Relaxed structures: HfTaSe4

One point defect at a time was put into HfTaSe4: Ta-on-Hf antisite; Ta vacancy. The perfect cell has 36 atoms. Its lattice was held, and the atoms relaxed.

HfTaSe4 (P-3m1), relaxed in r2SCAN+D3(BJ) (VASP):
{"group": "P-3m1", "cell": {"a": 3.62, "c": 24.879}, "sites": [["Hf", "2c", 0, 0, 0.3739], ["Se", "2d", "1/3", "2/3", 0.0606], ["Se", "2d", "1/3", "2/3", 0.3092], ["Se", "2d", "1/3", "2/3", 0.5616], ["Se", "2d", "1/3", "2/3", 0.8129], ["Ta", "2c", 0, 0, 0.1239]]}

HfTaSe4 (P-3m1), relaxed in rev-vdW-DF2 (VASP):
{"group": "P-3m1", "cell": {"a": 3.605, "c": 24.772}, "sites": [["Hf", "2c", 0, 0, 0.3739], ["Se", "2d", "1/3", "2/3", 0.0592], ["Se", "2d", "1/3", "2/3", 0.3076], ["Se", "2d", "1/3", "2/3", 0.56], ["Se", "2d", "1/3", "2/3", 0.8112], ["Ta", "2c", 0, 0, 0.1241]]}

A neutral Ta-on-Hf antisite in HfTaSe4 (P-3m1), 36-atom cell, relaxed in r2SCAN+D3(BJ) (VASP):
{"group": "P31m", "cell": {"a": 6.27, "c": 24.879}, "sites": [["Hf", "1a", 0, 0, 0.6257], ["Hf", "2b", "1/3", "2/3", 0.3738], ["Hf", "2b", "1/3", "2/3", 0.6258], ["Se", "3c", 0, 0.3271, 0.3095], ["Se", "3c", 0, 0.3333, 0.8128], ["Se", "3c", 0, 0.3333, 0.061], ["Se", "3c", 0, 0.3334, 0.5612], ["Se", "3c", 0, 0.6666, 0.1876], ["Se", "3c", 0, 0.6667, 0.6904], ["Se", "3c", 0, 0.6667, 0.9394], ["Se", "3c", 0, 0.6728, 0.4381], ["Ta", "1a", 0, 0, 0.1243], ["Ta", "1a", 0, 0, 0.3739], ["Ta", "1a", 0, 0, 0.8761], ["Ta", "2b", "1/3", "2/3", 0.1243], ["Ta", "2b", "1/3", "2/3", 0.8761]]}

A neutral Ta-on-Hf antisite in HfTaSe4 (P-3m1), 36-atom cell, relaxed in rev-vdW-DF2 (VASP):
{"group": "P31m", "cell": {"a": 6.244, "c": 24.772}, "sites": [["Hf", "1a", 0, 0, 0.6256], ["Hf", "2b", "1/3", "2/3", 0.374], ["Hf", "2b", "1/3", "2/3", 0.6256], ["Se", "3c", 0, 0.3273, 0.3081], ["Se", "3c", 0, 0.3333, 0.5595], ["Se", "3c", 0, 0.3333, 0.8111], ["Se", "3c", 0, 0.3334, 0.0596], ["Se", "3c", 0, 0.6666, 0.1892], ["Se", "3c", 0, 0.6666, 0.6919], ["Se", "3c", 0, 0.6667, 0.9407], ["Se", "3c", 0, 0.6726, 0.4398], ["Ta", "1a", 0, 0, 0.1245], ["Ta", "1a", 0, 0, 0.3742], ["Ta", "1a", 0, 0, 0.8759], ["Ta", "2b", "1/3", "2/3", 0.1245], ["Ta", "2b", "1/3", "2/3", 0.8759]]}

A neutral Ta vacancy in HfTaSe4 (P-3m1), 36-atom cell, relaxed in r2SCAN+D3(BJ) (VASP):
{"group": "P31m", "cell": {"a": 6.27, "c": 24.879}, "sites": [["Hf", "1a", 0, 0, 0.37], ["Hf", "1a", 0, 0, 0.6267], ["Hf", "2b", "1/3", "2/3", 0.37], ["Hf", "2b", "1/3", "2/3", 0.6267], ["Se", "3c", 0, 0.333, 0.8174], ["Se", "3c", 0, 0.3333, 0.5622], ["Se", "3c", 0, 0.3336, 0.3055], ["Se", "3c", 0, 0.3408, 0.0614], ["Se", "3c", 0, 0.6634, 0.1817], ["Se", "3c", 0, 0.6656, 0.9444], ["Se", "3c", 0, 0.6667, 0.6916], ["Se", "3c", 0, 0.6667, 0.435], ["Ta", "1a", 0, 0, 0.8812], ["Ta", "2b", "1/3", "2/3", 0.1227], ["Ta", "2b", "1/3", "2/3", 0.8809]]}

A neutral Ta vacancy in HfTaSe4 (P-3m1), 36-atom cell, relaxed in rev-vdW-DF2 (VASP):
{"group": "P31m", "cell": {"a": 6.244, "c": 24.772}, "sites": [["Hf", "1a", 0, 0, 0.3695], ["Hf", "1a", 0, 0, 0.6265], ["Hf", "2b", "1/3", "2/3", 0.3696], ["Hf", "2b", "1/3", "2/3", 0.6265], ["Se", "3c", 0, 0.333, 0.8161], ["Se", "3c", 0, 0.3333, 0.5603], ["Se", "3c", 0, 0.334, 0.3033], ["Se", "3c", 0, 0.3345, 0.0614], ["Se", "3c", 0, 0.6654, 0.9463], ["Se", "3c", 0, 0.6667, 0.6929], ["Se", "3c", 0, 0.6669, 0.4361], ["Se", "3c", 0, 0.6686, 0.1829], ["Ta", "1a", 0, 0, 0.8815], ["Ta", "2b", "1/3", "2/3", 0.123], ["Ta", "2b", "1/3", "2/3", 0.8812]]}
